Relaxed structures from a DFT study of La on Ge's site in GeO2 (P3121)

They can include metastable forms and reference structures, such as a clean host or a free molecule. Learned potentials proposed many of the starting structures, and made any amorphous part.

A periodic cell (Ge23LaO48, net moment 1 μB), relaxed in HSE06:
72
Lattice="-4.9875 -8.6387 0 -9.9751 0 0 0 0 -11.3487" pbc="T T T"
Ge -11.022 -2.14 -11.266
O -6.633 -0.264 -11.182
O -4.329 -4.486 -10.967
O -9.138 -4.777 -10.699
O -1.502 -0.558 -10.705
O -13.876 -7.046 -10.082
O -8.608 -7.406 -10.042
O -11.346 -3.323 -10.021
O -6.228 -2.749 -10.046
Ge -5.284 -4.14 -9.545
La -8.068 -0.346 -9.486
Ge -2.588 -0.017 -9.456
Ge -10.264 -4.542 -9.385
O -11.219 -5.929 -8.973
O -6.302 -5.444 -8.988
O -3.647 -1.279 -8.934
O -9.346 -1.98 -8.782
O -6.593 -8.115 -8.13
O -4.287 -3.834 -8.146
O -11.676 -8.395 -7.869
O -9.42 -4.345 -7.833
Ge -6.087 -6.527 -7.628
Ge -3.658 -2.331 -7.559
Ge -11.058 -6.854 -7.483
Ge -8.843 -2.788 -7.312
O -4.447 -6.807 -7.114
O -7.121 -2.673 -7.061
O -9.406 -7.019 -6.949
O -2.057 -2.603 -6.945
O -4.602 -1.664 -6.265
O -11.906 -6.024 -6.185
O -6.953 -5.923 -6.241
O -9.52 -1.918 -5.972
Ge -13.56 -6.222 -5.711
Ge -8.572 -6.207 -5.669
Ge -6.231 -1.934 -5.738
Ge -1.23 -1.97 -5.551
O -4.204 -4.674 -5.214
O -6.867 -0.434 -5.159
O -9.2 -4.663 -5.143
O -1.726 -0.364 -5.143
O -6.263 -2.988 -4.351
O -13.781 -7.295 -4.347
O -8.66 -7.21 -4.244
O -11.339 -3.043 -4.191
Ge -12.773 -8.588 -3.766
Ge -7.679 -8.548 -3.763
Ge -10.201 -4.292 -3.754
Ge -5.196 -4.256 -3.845
O -11.184 -5.626 -3.275
O -6.243 -5.542 -3.327
O -3.658 -1.274 -3.307
O -8.817 -1.195 -3.116
O -11.695 -8.17 -2.468
O -4.158 -3.864 -2.498
O -6.686 -8.156 -2.392
O -9.179 -3.878 -2.406
Ge -6.081 -6.589 -1.951
Ge -3.465 -2.366 -1.967
Ge -11.101 -6.654 -1.872
Ge -8.536 -2.365 -1.854
O -4.421 -6.744 -1.492
O -6.854 -2.604 -1.48
O -1.836 -2.599 -1.404
O -9.465 -6.893 -1.343
O -6.936 -5.969 -0.565
O -11.962 -5.869 -0.573
O -4.293 -1.689 -0.594
O -9.332 -1.889 -0.353
Ge -5.968 -1.814 -0.188
Ge -3.652 -6.024 -0.095
Ge -8.549 -6.273 -0.003

A periodic cell (Ge23LaO48, charge -1), relaxed in HSE06:
72
Lattice="-4.9875 -8.6387 0 -9.9751 0 0 0 0 -11.3487" pbc="T T T"
Ge -11.001 -2.182 -11.237
O -6.593 -0.242 -11.201
O -4.346 -4.393 -11.003
O -9.214 -4.835 -10.718
O -1.531 -0.592 -10.747
O -8.593 -7.431 -10.05
O -4.228 -6.942 -10.11
O -11.341 -3.34 -9.98
O -6.232 -2.721 -10.043
Ge -5.289 -4.102 -9.557
La -8.01 -0.055 -9.47
Ge -2.549 -0.022 -9.46
Ge -10.272 -4.574 -9.352
O -6.348 -5.357 -8.955
O -11.216 -5.957 -8.887
O -3.605 -1.264 -8.896
O -9.274 -1.756 -8.793
O -4.269 -3.827 -8.165
O -6.565 -8.078 -8.143
O -9.356 -4.289 -7.884
O -11.61 -8.436 -7.73
Ge -6.04 -6.492 -7.666
Ge -8.802 -2.683 -7.459
Ge -3.632 -2.343 -7.542
Ge -11 -6.898 -7.397
O -4.384 -6.77 -7.171
O -7.086 -2.701 -7.079
O -9.318 -6.987 -6.957
O -2.039 -2.667 -6.929
O -6.863 -5.96 -6.212
O -4.576 -1.682 -6.245
O -11.859 -6.049 -6.107
O -9.462 -2.006 -5.983
Ge -6.228 -1.936 -5.772
Ge -13.535 -6.247 -5.715
Ge -8.485 -6.233 -5.644
Ge -11.134 -2.05 -5.562
O -4.183 -4.706 -5.21
O -1.676 -0.447 -5.15
O -9.185 -4.748 -5.081
O -6.84 -0.459 -5.113
O -13.834 -7.366 -4.404
O -6.245 -2.995 -4.378
O -8.607 -7.288 -4.258
O -11.292 -3.097 -4.181
Ge -5.196 -4.265 -3.861
Ge -12.818 -8.634 -3.774
Ge -7.629 -8.625 -3.776
Ge -10.192 -4.364 -3.709
O -6.281 -5.535 -3.368
O -3.614 -1.326 -3.288
O -11.23 -5.64 -3.189
O -8.845 -1.254 -3.124
O -11.786 -8.182 -2.463
O -4.165 -3.888 -2.506
O -6.642 -8.181 -2.415
O -9.152 -3.934 -2.379
Ge -6.111 -6.584 -1.992
Ge -3.459 -2.412 -1.931
Ge -11.187 -6.702 -1.8
Ge -8.525 -2.404 -1.847
O -4.441 -6.646 -1.566
O -6.844 -2.614 -1.478
O -1.835 -2.679 -1.362
O -9.527 -6.939 -1.34
O -6.993 -5.981 -0.617
O -4.291 -1.7 -0.592
O -12.037 -5.946 -0.481
O -9.335 -1.918 -0.367
Ge -5.979 -1.78 -0.18
Ge -3.772 -5.992 -0.082
Ge -8.59 -6.312 -0.02

A periodic cell (Ge23LaO48, charge +1, net moment 2 μB), relaxed in HSE06:
72
Lattice="-4.9875 -8.6387 0 -9.9751 0 0 0 0 -11.3487" pbc="T T T"
Ge -11.039 -2.081 -11.284
Ge -6.053 -1.944 -11.292
O -4.38 -4.128 -11.22
O -9.165 -4.764 -10.752
O -6.901 -0.404 -10.817
O -1.451 -0.488 -10.658
O -8.678 -7.397 -10.031
O -4.188 -6.228 -9.989
O -11.082 -3.071 -9.841
O -6.095 -2.863 -9.831
Ge -5.101 -4.361 -9.576
Ge -7.626 -8.632 -9.464
Ge -10.197 -4.509 -9.375
La -13.862 -8.343 -9.178
O -11.209 -5.856 -9.006
O -8.512 -2.144 -9.019
O -3.644 -1.267 -8.911
O -6.418 -5.284 -8.822
O -6.461 -8.053 -8.269
O -4.052 -3.961 -8.226
O -11.995 -8.275 -8.045
O -9.351 -4.324 -7.836
Ge -11.138 -6.869 -7.567
Ge -6.194 -6.451 -7.568
Ge -3.586 -2.421 -7.6
Ge -8.551 -2.872 -7.353
O -4.519 -6.813 -7.123
O -9.501 -7.111 -6.996
O -1.956 -2.612 -7.037
O -6.93 -2.921 -6.809
O -9.456 -1.751 -6.361
O -4.479 -1.757 -6.259
O -11.935 -6.035 -6.235
O -7.052 -6.076 -6.138
Ge -13.565 -6.256 -5.712
Ge -11.071 -1.952 -5.685
Ge -8.7 -6.353 -5.649
Ge -6.063 -1.984 -5.605
O -4.253 -4.739 -5.193
O -1.693 -0.399 -5.19
O -9.213 -4.764 -5.144
O -6.711 -0.439 -5.149
O -13.749 -7.379 -4.391
O -8.751 -7.389 -4.253
O -11.151 -2.968 -4.281
O -6.122 -2.931 -4.15
Ge -12.701 -8.633 -3.788
Ge -10.182 -4.31 -3.767
Ge -5.168 -4.322 -3.767
Ge -2.685 -0.035 -3.794
O -11.232 -5.609 -3.306
O -6.258 -5.59 -3.296
O -3.636 -1.393 -3.299
O -8.701 -1.321 -3.25
O -11.793 -8.16 -2.374
O -6.693 -8.237 -2.417
O -9.191 -3.917 -2.386
O -4.113 -3.946 -2.428
Ge -6.12 -6.673 -1.945
Ge -11.147 -6.62 -1.891
Ge -8.554 -2.383 -1.874
Ge -3.629 -2.365 -1.851
O -9.522 -6.893 -1.351
O -4.458 -6.778 -1.428
O -2.011 -2.656 -1.252
O -6.935 -2.608 -1.295
O -11.997 -5.838 -0.575
O -4.511 -1.488 -0.623
O -6.958 -6.065 -0.543
O -9.428 -1.744 -0.499
Ge -3.721 -5.706 -0.258
Ge -8.597 -6.279 -0.02

A periodic cell (Ge23LaO48, charge +1), relaxed in HSE06:
72
Lattice="-4.9875 -8.6387 0 -9.9751 0 0 0 0 -11.3487" pbc="T T T"
Ge -11.174 -2.137 -11.316
O -4.35 -4.458 -11.007
Ge -6.004 -1.63 -11.001
O -8.933 -4.658 -10.721
O -1.48 -0.58 -10.534
O -8.685 -7.398 -10.061
O -13.93 -6.977 -10.122
O -11.365 -3.347 -10.102
O -6.655 -0.071 -10.149
O -6.148 -2.798 -9.749
Ge -5.195 -4.238 -9.504
Ge -10.019 -4.264 -9.397
Ge -2.727 -0.027 -9.442
O -11.014 -5.786 -9.259
La -9.136 -0.161 -9.081
O -6.326 -5.452 -8.958
O -9.106 -2.504 -8.971
O -3.73 -1.305 -8.873
O -11.548 -8.568 -8.699
O -6.582 -8.132 -8.197
O -4.14 -3.982 -8.132
Ge -10.971 -6.887 -7.961
O -9.374 -4.559 -7.7
Ge -6.228 -6.515 -7.593
Ge -3.612 -2.44 -7.54
Ge -8.709 -2.998 -7.309
O -9.498 -7.222 -7.073
O -4.591 -6.932 -7.113
O -7.03 -2.818 -6.95
O -1.981 -2.634 -6.983
O -11.99 -6.399 -6.609
O -9.494 -1.755 -6.319
O -7.115 -5.993 -6.232
O -4.531 -1.794 -6.221
Ge -13.533 -6.308 -5.824
Ge -8.776 -6.286 -5.763
Ge -6.148 -2.042 -5.654
Ge -1.134 -1.908 -5.638
O -4.09 -4.757 -5.207
O -9.212 -4.686 -5.165
O -6.774 -0.492 -5.201
O -1.82 -0.376 -5.208
O -13.663 -7.331 -4.429
O -8.82 -7.289 -4.337
O -6.203 -3.068 -4.266
O -11.09 -2.868 -4.2
Ge -12.64 -8.583 -3.793
Ge -7.787 -8.586 -3.815
Ge -5.119 -4.35 -3.824
Ge -10.057 -4.18 -3.715
O -6.19 -5.636 -3.376
O -11.127 -5.468 -3.294
O -3.842 -1.222 -3.254
O -8.686 -1.183 -3.15
O -6.754 -8.202 -2.467
O -11.634 -8.081 -2.469
O -9.024 -3.77 -2.357
O -4.28 -3.812 -2.389
Ge -6.077 -6.678 -1.988
Ge -11.077 -6.531 -1.92
Ge -3.743 -2.244 -1.849
Ge -8.536 -2.201 -1.747
O -4.407 -6.787 -1.538
O -9.458 -6.786 -1.35
O -2.079 -2.488 -1.399
O -6.947 -2.074 -1.051
O -6.885 -6.085 -0.561
O -11.986 -5.821 -0.63
O -9.532 -1.712 -0.399
O -4.435 -1.471 -0.41
Ge -3.667 -6.005 -0.15
Ge -8.524 -6.21 -0.004

A periodic cell (Ge23LaO48, net moment 1 μB), relaxed in HSE06:
72
Lattice="-4.9875 -8.6387 0 -9.9751 0 0 0 0 -11.3487" pbc="T T T"
Ge -11.082 -2.107 -11.297
Ge -6.114 -1.816 -11.258
O -9.187 -4.728 -10.771
O -6.886 -0.368 -10.775
O -1.478 -0.49 -10.702
O -4.317 -5.99 -10.138
O -8.625 -7.333 -9.999
O -6.106 -2.985 -9.964
La -13.782 -8.409 -9.876
O -11.272 -3.183 -9.947
Ge -5.054 -4.349 -9.604
Ge -7.596 -8.603 -9.457
Ge -10.192 -4.425 -9.376
O -11.15 -5.829 -8.974
O -3.645 -1.2 -8.871
O -9.049 -1.571 -8.753
O -6.35 -5.226 -8.703
O -6.426 -8.051 -8.292
O -3.954 -3.915 -8.3
O -11.836 -8.268 -8.058
O -9.316 -4.15 -7.902
Ge -6.098 -6.487 -7.569
Ge -3.544 -2.396 -7.602
Ge -11.011 -6.764 -7.522
Ge -8.684 -2.578 -7.437
O -4.414 -6.836 -7.169
O -9.396 -7.059 -6.973
O -7.004 -2.728 -7.009
O -1.923 -2.581 -7.009
O -4.487 -1.815 -6.257
O -11.896 -6.126 -6.17
O -6.921 -6.215 -6.071
O -9.412 -1.925 -5.98
Ge -13.565 -6.312 -5.717
Ge -6.119 -2.019 -5.705
Ge -8.571 -6.412 -5.562
Ge -11.091 -2.032 -5.569
O -4.237 -4.781 -5.223
O -6.721 -0.468 -5.176
O -9.149 -4.853 -5.063
O -1.743 -0.506 -5.045
O -13.748 -7.416 -4.382
O -6.211 -3.028 -4.285
O -8.758 -7.484 -4.208
O -11.265 -3.148 -4.25
Ge -5.2 -4.354 -3.833
Ge -7.72 -0.054 -3.804
Ge -10.169 -4.38 -3.731
Ge -2.756 -0.161 -3.662
O -11.197 -5.698 -3.268
O -6.278 -5.632 -3.341
O -3.713 -1.494 -3.159
O -8.73 -1.336 -3.207
O -4.162 -4.029 -2.471
O -11.775 -8.24 -2.401
O -6.721 -8.256 -2.341
O -9.216 -3.924 -2.338
Ge -6.147 -6.673 -1.959
Ge -11.122 -6.727 -1.873
Ge -8.537 -2.4 -1.837
Ge -3.711 -2.506 -1.673
O -4.486 -6.758 -1.41
O -9.497 -6.936 -1.315
O -6.919 -2.611 -1.287
O -1.989 -2.62 -1.328
O -12 -5.963 -0.565
O -6.973 -5.992 -0.579
O -4.545 -1.417 -0.59
O -9.44 -1.75 -0.456
Ge -3.701 -5.537 -0.407
Ge -8.591 -6.245 -0.007
O -4.072 -3.894 -0.009

A periodic cell (Ge23LaO48, charge +3), relaxed in DD-RSH-CAM:
72
Lattice="-4.9875 -8.6387 0 -9.9751 0 0 0 0 -11.3487" pbc="T T T"
Ge -8.777 -6.395 -11.295
O -1.689 -0.507 -11.012
O -6.565 -0.356 -11.043
O -4.271 -4.62 -10.856
O -9.325 -4.908 -10.685
O -8.764 -7.595 -10
O -11.147 -2.936 -9.989
O -6.041 -2.713 -10.046
Ge -2.445 -0.018 -9.575
Ge -5.218 -4.15 -9.515
Ge -10.201 -4.223 -9.391
La -5.732 -0.385 -9.076
O -6.27 -5.377 -8.966
O -11.285 -5.43 -8.774
O -3.457 -1.221 -8.793
O -8.234 -0.945 -8.705
O -13.381 -8.267 -8.388
O -6.397 -8.066 -8.378
O -4.178 -3.784 -8.191
O -9.081 -3.643 -8.221
Ge -6.138 -6.515 -7.678
O -12.251 -7.939 -7.604
Ge -3.43 -2.421 -7.505
Ge -8.495 -2.243 -7.455
Ge -11.436 -6.318 -7.338
O -9.891 -7.034 -7.038
O -4.584 -6.526 -6.994
O -1.846 -2.699 -6.979
O -6.853 -2.469 -6.985
O -7.247 -6.199 -6.426
O -4.433 -1.687 -6.297
O -9.407 -1.675 -6.149
O -12.188 -5.671 -5.99
Ge -8.798 -6.458 -5.787
Ge -11.003 -2.012 -5.612
Ge -5.986 -1.928 -5.572
Ge -3.793 -6.195 -5.522
O -9.355 -4.916 -5.288
O -1.734 -0.51 -5.207
O -6.64 -0.426 -5.086
O -4.398 -4.744 -4.875
O -8.831 -7.546 -4.463
O -13.805 -7.461 -4.387
O -11.133 -3.074 -4.283
O -6.161 -2.907 -4.166
Ge -10.207 -4.458 -3.861
Ge -2.779 -0.124 -3.911
Ge -7.761 -0.06 -3.826
Ge -5.438 -4.34 -3.61
O -11.189 -5.764 -3.367
O -3.647 -1.542 -3.411
O -8.71 -1.411 -3.357
O -6.555 -5.524 -3.146
O -9.176 -4.04 -2.55
O -6.908 -8.253 -2.507
O -11.886 -8.231 -2.419
O -4.256 -4.064 -2.217
Ge -8.605 -2.509 -2.044
Ge -11.223 -6.732 -1.948
Ge -6.403 -6.74 -1.919
Ge -3.534 -2.397 -1.945
O -4.726 -6.719 -1.515
O -6.985 -2.769 -1.478
O -1.984 -2.766 -1.361
O -9.693 -7.002 -1.246
Ge -3.842 -5.397 -0.931
O -12.185 -5.812 -0.84
O -9.423 -1.91 -0.656
O -4.483 -1.747 -0.709
O -7.166 -6.228 -0.477
Ge -6.155 -1.876 -0.292
Ge -11.021 -2.044 -0.104

A periodic cell (Ge23LaO48, charge +2, net moment 1 μB), relaxed in DD-RSH-CAM:
72
Lattice="-4.9875 -8.6387 0 -9.9751 0 0 0 0 -11.3487" pbc="T T T"
Ge -10.932 -2.073 -11.3
O -9.076 -4.836 -10.693
O -1.315 -0.547 -10.526
O -8.622 -7.517 -10.15
O -4.063 -6.032 -10.021
O -11.124 -3.212 -10.026
O -5.921 -3.052 -9.906
O -7.806 -1.509 -9.603
Ge -5.01 -4.511 -9.482
Ge -2.617 -0.048 -9.469
Ge -10.188 -4.529 -9.423
La -14.08 -8.144 -9.029
O -11.174 -5.847 -9.01
O -3.568 -1.348 -8.959
O -6.328 -5.4 -8.784
O -8.774 -1.871 -8.826
O -6.585 -8.034 -8.205
O -3.973 -3.988 -8.213
O -12.165 -8.139 -8.01
O -9.331 -4.256 -7.927
Ge -11.23 -6.806 -7.567
Ge -3.58 -2.433 -7.62
Ge -6.308 -6.473 -7.465
Ge -8.616 -2.874 -7.267
O -9.63 -7.034 -6.956
O -4.653 -6.811 -7.005
O -1.99 -2.563 -6.994
O -6.996 -2.853 -6.821
O -4.54 -1.762 -6.366
O -12.036 -5.976 -6.273
O -9.51 -1.782 -6.301
O -7.202 -5.977 -6.141
Ge -8.832 -6.251 -5.66
Ge -3.627 -6.262 -5.674
Ge -1.15 -1.891 -5.671
Ge -6.077 -1.954 -5.65
O -1.691 -0.315 -5.254
O -4.276 -4.76 -5.184
O -9.329 -4.668 -5.192
O -6.712 -0.443 -5.155
O -13.695 -7.392 -4.383
O -8.753 -7.269 -4.285
O -11.175 -2.859 -4.258
O -6.07 -2.894 -4.217
Ge -7.641 -8.509 -3.895
Ge -12.634 -8.614 -3.781
Ge -10.212 -4.195 -3.782
Ge -5.11 -4.233 -3.786
O -3.567 -1.228 -3.398
O -11.203 -5.507 -3.307
O -6.15 -5.455 -3.197
O -8.532 -1.306 -3.157
O -6.659 -8.113 -2.54
O -3.99 -3.791 -2.544
O -11.724 -8.058 -2.432
O -9.195 -3.856 -2.442
Ge -6.089 -6.621 -1.957
Ge -11.083 -6.549 -1.953
Ge -3.433 -2.232 -2.038
Ge -8.457 -2.422 -1.857
O -9.502 -6.802 -1.364
O -4.465 -6.804 -1.388
O -6.885 -2.862 -1.317
O -1.885 -2.45 -1.334
O -4.474 -1.628 -0.781
O -11.98 -5.812 -0.648
O -6.931 -6.113 -0.546
O -9.316 -1.823 -0.477
Ge -3.668 -5.712 -0.352
Ge -5.607 -2.772 -0.206
Ge -8.554 -6.312 -0.027
O -4.515 -4.217 -0.046

A periodic cell (Ge23LaO48, charge +1), relaxed in DD-RSH-CAM:
72
Lattice="-4.9875 -8.6387 0 -9.9751 0 0 0 0 -11.3487" pbc="T T T"
Ge -11.116 -2.015 -11.263
O -4.235 -4.178 -11.185
Ge -6.304 -2.246 -11.126
O -9.125 -4.842 -10.792
O -1.4 -0.501 -10.447
O -8.639 -7.448 -10.067
O -7.404 -1.138 -10.123
O -4.07 -6.252 -10.033
O -11.089 -3.151 -9.979
O -6.112 -3.27 -9.811
Ge -4.944 -4.563 -9.566
Ge -10.13 -4.472 -9.453
Ge -7.65 -8.638 -9.366
O -8.353 -1.917 -9.422
La -13.993 -8.259 -8.948
O -11.108 -5.752 -8.913
O -3.667 -1.283 -8.886
O -6.226 -5.517 -8.805
O -3.984 -4.007 -8.227
O -6.592 -8.085 -8.088
O -9.144 -4.068 -8.082
O -12.096 -8.097 -7.905
Ge -8.36 -2.615 -7.716
Ge -3.558 -2.469 -7.632
Ge -11.165 -6.752 -7.502
Ge -6.215 -6.504 -7.439
O -1.918 -2.567 -7.146
O -9.547 -7.028 -6.952
O -4.564 -6.824 -6.969
O -6.872 -2.689 -6.951
O -9.455 -1.569 -6.807
O -4.407 -1.865 -6.256
O -11.976 -5.92 -6.204
O -7.081 -6.042 -6.083
Ge -10.959 -1.879 -5.896
Ge -6.001 -1.953 -5.651
Ge -8.696 -6.385 -5.605
Ge -13.548 -6.25 -5.629
O -1.676 -0.458 -5.208
O -9.214 -4.831 -5.136
O -4.242 -4.788 -5.053
O -6.593 -0.438 -5.117
O -10.955 -2.898 -4.517
O -13.644 -7.435 -4.395
O -8.687 -7.465 -4.284
O -6.17 -2.971 -4.285
Ge -10.201 -4.282 -3.862
Ge -2.628 -0.084 -3.799
Ge -7.598 -0.005 -3.783
Ge -5.222 -4.28 -3.736
O -11.226 -5.552 -3.322
O -8.539 -1.338 -3.256
O -6.279 -5.531 -3.232
O -3.683 -1.265 -3.146
O -6.571 -8.208 -2.524
O -11.71 -8.104 -2.411
O -9.339 -3.852 -2.444
O -4.284 -3.781 -2.386
Ge -6.075 -6.668 -1.967
Ge -11.067 -6.583 -1.949
Ge -8.66 -2.382 -1.899
Ge -3.861 -2.241 -1.728
O -4.424 -6.684 -1.475
O -9.475 -6.863 -1.381
O -7.175 -2.783 -1.15
O -2.283 -2.432 -1.091
O -9.625 -1.672 -0.67
O -11.928 -5.889 -0.622
O -6.923 -6.197 -0.546
O -4.92 -1.528 -0.537
Ge -3.621 -5.72 -0.298
Ge -8.55 -6.336 -0.035

A periodic cell (Ge23LaO48, charge -1), relaxed in DD-RSH-CAM:
72
Lattice="-4.9875 -8.6387 0 -9.9751 0 0 0 0 -11.3487" pbc="T T T"
Ge -10.995 -2.205 -11.237
O -6.621 -0.305 -11.23
O -4.326 -4.429 -10.972
O -9.204 -4.904 -10.681
O -1.517 -0.652 -10.704
O -8.536 -7.481 -10.116
O -4.196 -6.964 -10.13
O -6.201 -2.753 -10.076
O -11.272 -3.362 -9.996
Ge -5.262 -4.096 -9.559
La -7.985 -0.063 -9.473
Ge -2.516 -0.027 -9.461
Ge -10.243 -4.585 -9.345
O -11.188 -5.931 -8.854
O -6.281 -5.344 -8.943
O -9.242 -1.748 -8.783
O -3.556 -1.225 -8.844
O -6.561 -8.025 -8.182
O -4.27 -3.762 -8.191
O -9.346 -4.257 -7.904
O -11.647 -8.382 -7.715
Ge -6.045 -6.473 -7.666
Ge -8.808 -2.674 -7.461
Ge -3.648 -2.314 -7.533
Ge -11.029 -6.868 -7.385
O -4.426 -6.736 -7.131
O -7.124 -2.671 -7.046
O -9.377 -6.956 -6.923
O -2.102 -2.653 -6.876
O -6.915 -5.965 -6.26
O -4.63 -1.679 -6.282
O -11.904 -6.05 -6.118
O -9.511 -2.055 -6.01
Ge -6.243 -1.944 -5.763
Ge -13.553 -6.253 -5.705
Ge -8.496 -6.243 -5.649
Ge -11.15 -2.08 -5.553
O -4.193 -4.742 -5.175
O -9.197 -4.794 -5.058
O -6.863 -0.505 -5.086
O -1.654 -0.496 -5.113
O -13.801 -7.38 -4.42
O -6.203 -3.005 -4.404
O -8.544 -7.31 -4.298
O -11.268 -3.122 -4.194
Ge -5.182 -4.254 -3.857
Ge -12.811 -8.63 -3.772
Ge -7.585 -8.619 -3.775
Ge -10.183 -4.369 -3.714
O -6.253 -5.497 -3.349
O -11.193 -5.621 -3.158
O -3.549 -1.289 -3.238
O -8.807 -1.231 -3.095
O -11.796 -8.133 -2.493
O -6.612 -8.122 -2.454
O -4.161 -3.835 -2.539
O -9.158 -3.893 -2.421
Ge -6.119 -6.547 -1.999
Ge -8.535 -2.4 -1.856
Ge -3.458 -2.398 -1.926
Ge -11.195 -6.691 -1.806
O -4.48 -6.589 -1.543
O -6.88 -2.623 -1.471
O -9.569 -6.927 -1.311
O -1.873 -2.671 -1.322
O -7.042 -5.989 -0.665
O -4.338 -1.744 -0.619
O -12.067 -5.98 -0.506
O -9.363 -1.958 -0.4
Ge -5.999 -1.821 -0.197
Ge -3.771 -6.002 -0.079
Ge -8.595 -6.339 -0.03

A periodic cell (Ge23LaO48, charge +1, net moment 2 μB), relaxed in DD-RSH-CAM:
72
Lattice="-4.9875 -8.6387 0 -9.9751 0 0 0 0 -11.3487" pbc="T T T"
Ge -11.089 -2.147 -11.306
Ge -6.144 -1.872 -11.264
O -4.304 -4.066 -11.218
O -6.987 -0.455 -10.848
O -9.176 -4.825 -10.729
O -1.43 -0.561 -10.656
La -13.857 -8.42 -10.07
O -8.594 -7.424 -10.063
O -4.121 -6.143 -10.024
O -11.107 -3.148 -9.908
O -6.079 -2.891 -9.88
Ge -5.066 -4.315 -9.6
Ge -7.558 -8.624 -9.46
Ge -10.177 -4.498 -9.383
O -11.162 -5.832 -8.959
O -6.31 -5.277 -8.822
O -8.681 -1.819 -8.775
O -3.551 -1.217 -8.846
O -6.375 -8.02 -8.364
O -4.011 -3.891 -8.288
O -11.998 -8.211 -8.042
O -9.332 -4.223 -7.895
Ge -6.094 -6.472 -7.623
Ge -3.572 -2.402 -7.598
Ge -11.134 -6.743 -7.507
Ge -8.614 -2.804 -7.279
O -4.488 -6.78 -7.074
O -1.992 -2.611 -6.963
O -9.549 -7.059 -6.945
O -6.99 -2.864 -6.825
O -4.532 -1.791 -6.306
O -7.045 -6.156 -6.241
O -11.989 -6.081 -6.188
O -9.49 -1.892 -6.137
Ge -8.635 -6.366 -5.651
Ge -3.638 -6.28 -5.664
Ge -11.123 -2.022 -5.598
Ge -6.082 -2.01 -5.629
O -6.753 -0.499 -5.16
O -9.177 -4.816 -5.117
O -4.233 -4.771 -5.12
O -1.706 -0.486 -5.1
O -13.721 -7.413 -4.374
O -8.67 -7.397 -4.279
O -11.193 -3.087 -4.263
O -6.106 -2.96 -4.202
Ge -10.154 -4.352 -3.766
Ge -5.159 -4.306 -3.751
Ge -7.702 -0.025 -3.795
Ge -2.672 -0.039 -3.746
O -11.148 -5.659 -3.297
O -6.197 -5.579 -3.261
O -3.625 -1.354 -3.219
O -8.654 -1.319 -3.183
O -11.763 -8.155 -2.441
O -6.667 -8.187 -2.422
O -9.229 -3.884 -2.392
O -4.158 -3.898 -2.416
Ge -11.128 -6.661 -1.905
Ge -6.115 -6.646 -1.928
Ge -8.534 -2.407 -1.855
Ge -3.706 -2.34 -1.805
O -9.544 -6.904 -1.31
O -4.505 -6.763 -1.301
O -6.98 -2.679 -1.231
O -2.104 -2.639 -1.229
O -7.003 -6.061 -0.581
O -12.011 -5.874 -0.64
O -4.607 -1.487 -0.632
O -9.49 -1.785 -0.515
Ge -3.686 -5.603 -0.283
Ge -8.598 -6.305 -0.018

A periodic cell (Ge23LaO48, charge +1), relaxed in DD-RSH-CAM:
72
Lattice="-4.9875 -8.6387 0 -9.9751 0 0 0 0 -11.3487" pbc="T T T"
Ge -11.165 -2.165 -11.296
O -4.356 -4.518 -10.975
Ge -6.025 -1.619 -10.988
O -8.895 -4.704 -10.676
O -1.444 -0.656 -10.461
O -8.602 -7.433 -10.113
O -13.927 -7.027 -10.13
O -11.31 -3.389 -10.117
O -6.642 -0.094 -10.124
O -6.108 -2.797 -9.769
Ge -5.183 -4.222 -9.503
Ge -10.001 -4.296 -9.408
Ge -2.686 -0.033 -9.439
O -10.939 -5.824 -9.275
O -9.073 -2.484 -9.003
La -9.137 -0.153 -9.019
O -6.281 -5.424 -8.932
O -3.679 -1.271 -8.833
O -11.55 -8.545 -8.71
O -6.576 -8.078 -8.222
O -4.143 -3.926 -8.159
Ge -10.981 -6.895 -7.98
O -9.441 -4.499 -7.716
Ge -6.24 -6.49 -7.598
Ge -3.632 -2.415 -7.535
Ge -8.733 -2.97 -7.362
O -9.552 -7.185 -7.053
O -4.644 -6.904 -7.071
O -7.092 -2.809 -6.922
O -2.049 -2.63 -6.923
O -12.069 -6.436 -6.709
O -9.558 -1.767 -6.393
O -7.179 -5.992 -6.293
O -4.602 -1.797 -6.272
Ge -13.54 -6.308 -5.837
Ge -8.786 -6.316 -5.751
Ge -6.176 -2.062 -5.664
Ge -1.142 -1.929 -5.639
O -4.067 -4.783 -5.189
O -6.801 -0.551 -5.169
O -1.821 -0.432 -5.169
O -9.246 -4.762 -5.144
O -13.596 -7.328 -4.464
O -8.773 -7.329 -4.364
O -6.155 -3.099 -4.313
O -11.006 -2.879 -4.227
Ge -12.621 -8.569 -3.793
Ge -7.766 -8.602 -3.804
Ge -5.081 -4.344 -3.831
Ge -10.018 -4.186 -3.711
O -6.115 -5.631 -3.382
O -11.093 -5.406 -3.206
O -3.798 -1.207 -3.204
O -8.655 -1.122 -3.102
O -6.747 -8.154 -2.497
O -11.608 -8.019 -2.527
O -4.287 -3.765 -2.411
O -8.961 -3.719 -2.42
Ge -6.078 -6.655 -2.006
Ge -11.089 -6.512 -1.898
Ge -8.537 -2.178 -1.754
Ge -3.756 -2.235 -1.825
O -4.448 -6.768 -1.506
O -9.505 -6.757 -1.297
O -2.13 -2.464 -1.329
O -7 -2.008 -1
O -6.927 -6.07 -0.63
O -12.039 -5.871 -0.632
O -9.57 -1.769 -0.446
O -4.488 -1.499 -0.417
Ge -3.69 -6.043 -0.129
Ge -8.516 -6.221 -0.007
